Relaxed structures: GeSi2C2Sn

Films of GeSi2C2Sn with (010) faces were cut to different thicknesses. Each has the bulk's composition, and bare surfaces. Indices refer to the conventional cell of the ordered crystal (Cm). The in-plane lattice was held at the bulk's, and all atoms relaxed.

GeSi2C2Sn (Cm), relaxed in PBE (SIESTA):
{"group": "Cm", "cell": {"a": 11.564, "b": 3.507, "c": 5.12, "beta": 114.56}, "sites": [["C", "2a", 0.0086, 0, 0.0344], ["C", "2a", 0.335, 0, 0.2867], ["Ge", "2a", 0.1529, 0.5, 0.6692], ["Si", "2a", 0.1661, 0, 0.9835], ["Si", "2a", 0.4817, 0, 0.2034], ["Sn", "2a", 0.3557, 0.5, 0.5727]]}

The (010) surface of GeSi2C2Sn (Cm), 3.4 Å film, relaxed in PBE (SIESTA):
12
Lattice="10.5233 0.0146 0 -0.1585 5.117 0 0 0 14.7176" pbc="T T F"
Ge 1.388 2.634 5.474
Sn 3.522 3.628 6.746
C 5.462 2.713 6.947
Si 10.291 3.703 6.998
C 8.619 2.969 7.074
Si 1.773 1.026 7.202
Si 6.955 3.592 7.516
C 3.437 0.403 7.643
Si 5.108 1.137 7.72
C 0.28 0.148 7.771
Sn 8.863 1.077 7.972
Ge 6.729 0.083 9.243

The (010) surface of GeSi2C2Sn (Cm), 5.2 Å film, relaxed in PBE (SIESTA):
18
Lattice="10.5233 0.0146 0 -0.1585 5.117 0 0 0 16.4352" pbc="T T F"
Ge 1.453 2.257 5.885
C 8.675 2.964 6.432
C 5.322 2.568 6.621
Sn 3.523 3.846 6.55
Si 6.946 3.397 6.704
Si 10.265 3.762 6.824
Ge 6.834 0.104 8.218
C 3.51 0.347 8.218
Si 1.785 1.2 8.218
Sn 9.011 1.536 8.218
Si 4.979 1.59 8.218
C 0.017 5.106 8.218
Si 10.265 3.762 9.612
Si 6.946 3.397 9.731
C 5.322 2.568 9.814
Sn 3.523 3.846 9.885
C 8.675 2.964 10.004
Ge 1.453 2.257 10.55

The (010) surface of GeSi2C2Sn (Cm), 6.9 Å film, relaxed in PBE (SIESTA):
24
Lattice="10.5233 0.0146 0 -0.1585 5.117 0 0 0 18.1528" pbc="T T F"
Ge 1.422 2.282 5.852
C 8.654 2.941 6.541
Sn 3.526 3.778 6.629
C 5.33 2.589 6.712
Si 6.925 3.448 6.679
Si 10.243 3.754 6.868
C 3.523 0.317 8.131
Si 1.75 1.04 8.091
Ge 6.874 0.051 8.199
Si 5.031 1.505 8.184
Sn 8.996 1.481 8.159
C -0.007 5.046 8.23
C 5.334 2.495 9.923
Ge 1.533 2.603 9.954
C 8.706 2.883 10.021
Sn 3.655 4.032 9.993
Si 10.214 4.07 9.969
Si 6.932 3.606 10.062
Si 5.061 1.188 11.284
C 0.147 0.023 11.441
Si 1.743 0.882 11.473
Sn 8.867 1.226 11.524
C 3.472 0.375 11.612
Ge 6.605 4.848 12.301
